Relaxed structures: CdGeBi2

In CdGeBi2, every Ge atom was replaced by Si or Pb. Each began in the structure of CdGeBi2, and the atoms and the lattice relaxed within its symmetry.

CdGeBi2 (P-4m2), relaxed in LDA (GPAW):
{"group": "P-4m2", "cell": {"a": 4.357, "c": 5.581}, "sites": [["Bi", "2g", 0, 0.5, 0.6398], ["Cd", "1b", 0.5, 0.5, 0], ["Ge", "1a", 0, 0, 0]]}

CdPbBi2 (P-4m2), held on the lattice of CdGeBi2, relaxed in LDA (GPAW):
{"group": "P-4m2", "cell": {"a": 4.356, "c": 5.584}, "sites": [["Bi", "2g", 0, 0.5, 0.5911], ["Cd", "1b", 0.5, 0.5, 0], ["Pb", "1a", 0, 0, 0]]}
